Monoclinic LiGaSTe from first principles

LiGaSTe was modelled from CuGaSTe (Cc) by replacing Cu by Li.

Our DFT code relaxed the cell in HSE06, with our DFT code's soft PAW datasets, plane waves to 420 eV, Gaussian smearing of 0.02 eV, and energies, forces and stresses corrected to twice the k-points along each axis by r2SCAN's change. A copy was also relaxed with r2SCAN (our DFT code) and the machine-learned potential PET-MAD-S 1.6.

Computing times, on virtual CPUs of a shared AMD EPYC server
Method | k-points | One run
HSE06 (our DFT code) | 3×3×3 | 68 s on 1 CPU
r2SCAN (our DFT code) | 5×5×5 | 78 s on 1 CPU
LAK (VASP) | 5×5×5 | not given
PET-MAD-S 1.6 | n/a | under 1 s on 1 CPU
One run is the wall time to compute the 8-atom cell from scratch, at fixed geometry with those k-points, plus any analysis of its bands, orbitals and charges, which differs between methods. Semilocal runs correct the energies, forces and stresses of HSE06 (our DFT code) for a coarse k-mesh, and a single run's time leaves them out.

Spin-orbit coupling is left out of the properties listed below, though the crystal holds Te. The formation energy's elemental references include the S8 molecule. The HSE06 k-mesh is coarse, which can put its gap about 0.05 eV off.

data_LiGaSTe
_symmetry_space_group_name_H-M 'Cc'
_symmetry_Int_Tables_number 9
_cell_length_a 8.442
_cell_length_b 8.476
_cell_length_c 6.781
_cell_angle_alpha 90
_cell_angle_beta 125.71
_cell_angle_gamma 90
loop_
_atom_site_label
_atom_site_fract_x
_atom_site_fract_y
_atom_site_fract_z
S1 0.3572 0.109 0.2513
Li1 0.0043 0.1541 0.0002
Ga1 0.4588 0.1105 0.0002
Te1 0.3385 0.6292 0.2498

Li has 2 S at 2.44 to 2.45 and 2 Te at 2.76 to 2.80 Å; Ga has 2 S at 2.31 and 2 Te at 2.60 to 2.61 Å.

Property | HSE06 | r2SCAN | PET-MAD-S 1.6
Band gap (eV) | 3.04 | 2.59 | n/a
Formation energy (eV/atom) | −0.932 | −0.952 | −0.964
Volume per atom (Å³) | 24.62 | 24.66 | 24.61
Bulk modulus (GPa) | 37 | 37 | 37
Shear modulus (GPa) | 19 | 19 | 19

In HSE06 the gap is direct.

At 0 K, PBEsol in our DFT code finds no imaginary vibration at the zone centre.